Computed properties of PtFe5 (Cmmm)

PtFe5 was built from PtNi5 (C2/m; itself made from Ni by substitution) by replacing Ni by Fe.

How was it computed?
The geometry is from PBE (420 eV cutoff) under symmetry constraints. Values from the machine-learned potential MACE-MPA-0 follow a separate relaxation.

Computing times, on virtual CPUs of a shared Intel Xeon (Granite Rapids) server
Method | k-points | One run
PBE | 10×10×9 | 2.1 min on 6 CPUs
MACE-MPA-0 | n/a | under 1 s on 1 CPU
One run is the wall time to compute the 6-atom cell from scratch, at fixed geometry with those k-points, plus any analysis of its bands, orbitals and charges, which differs between methods.

The cell's proportions changed by 43% as it relaxed. The density of states is a broadened average over interpolated bands, and can be 20% or more from the value at the Fermi level itself. Bulk PtFe5 was computed with parallel spins. At its relaxed geometry under PBE, the lower of two antiparallel starts ends about 110 meV per magnetic atom higher, and no other order was tried.

What does the calculation predict?
Formation energy (eV/atom): PBE gives −0.063, MACE-MPA-0 gives −0.043
Spin moment per atom (μB): PBE gives 2.31
Volume per atom (Å³): PBE gives 12.62, MACE-MPA-0 gives 12.74
Bulk modulus (GPa): MACE-MPA-0 gives 197
Density of states at E_F (states/eV per atom): PBE gives 0.62

It has no band gap in PBE, and the states at the Fermi level are mainly Fe d. The force field EAM disagrees on the volume per atom, giving 11.52 Å³.

What is known of its stability?
At 0 K, MACE-MPA-0 finds no imaginary vibration in a supercell of 48 atoms.

Where are the atoms?
data_PtFe5
_symmetry_space_group_name_H-M 'Cmmm'
_symmetry_Int_Tables_number 65
_cell_length_a 4.128
_cell_length_b 8.895
_cell_length_c 4.126
_cell_angle_alpha 90
_cell_angle_beta 90
_cell_angle_gamma 90
loop_
_atom_site_label
_atom_site_fract_x
_atom_site_fract_y
_atom_site_fract_z
Fe1 0 0.1716 0
Fe2 0 0.3273 0.5
Fe3 0 0 0.5
Pt1 0 0.5 0